Computed properties of MgAg2Te2 (P-3m1)

This crystal was modelled from CaAg2Te2 (P-3m1) by replacing Ca by Mg.

How was it computed?
Structure relaxed by r2SCAN in the program VASP. Relaxed separately: the hybrid HSE06 (VASP) and PBEsol (VASP).

Computing times, on virtual CPUs of a shared AMD EPYC server
Method | k-points | One run
r2SCAN (VASP) | 7×7×4 | not given
PBEsol (VASP) | 7×7×4 | not given
SCAN (GPAW) | 7×7×4 | 4 min on 2 CPUs
r2SCANh (VASP) | 4×4×2 | not given
HSE06 (VASP) | 4×4×2 | not given
One run is the wall time to compute the 5-atom cell from scratch, at fixed geometry with those k-points, plus any analysis of its bands, orbitals and charges, which differs between methods. Semilocal runs correct the energies, forces and stresses of r2SCANh (VASP) and HSE06 (VASP) for a coarse k-mesh, and a single run's time leaves them out.

Spin-orbit coupling is left out of the properties listed below, though the crystal holds Te. The thermal expansion is from quasi-harmonic theory to first order, for the perfect crystal. Against 74 measured crystals, r2SCAN's mean coefficient was typically 10% off, and one time in ten 30% or more. PBEsol's was no worse, at 9% and 21%. The phonons were computed in supercells, with k-meshes of their own. The learned potential's expansion is only a rough guide: typically 10% off PBEsol's, and at times a third or more. The HSE06 k-mesh is coarse, which can put its gap about 0.05 eV off.

Where are the atoms?
data_MgAg2Te2
_symmetry_space_group_name_H-M 'P-3m1'
_symmetry_Int_Tables_number 164
_cell_length_a 4.407
_cell_length_b 4.407
_cell_length_c 7.495
_cell_angle_alpha 90
_cell_angle_beta 90
_cell_angle_gamma 120
loop_
_atom_site_label
_atom_site_fract_x
_atom_site_fract_y
_atom_site_fract_z
Mg1 0 0 0
Ag1 0.3333 0.6667 0.4077
Te1 0.6667 0.3333 0.2122

What does the calculation predict?
Method | Band gap (eV) | Formation energy (eV/atom) | Volume per atom (Å³) | Mean linear thermal expansion coefficient at 300 K (10⁻⁶/K)
r2SCAN | 1.02 | −0.434 | 25.21 | 21.4
HSE06 | 1.24 | −0.480 | 25.25 | n/a
PBEsol | 0.51 | −0.329 | 24.31 | 19.0

In r2SCAN the gap is indirect; the valence edge is mainly Te p; the conduction edge is mainly Ag s and Mg s.

What is known of its stability?
At 0 K, r2SCAN finds no imaginary vibration at the zone centre.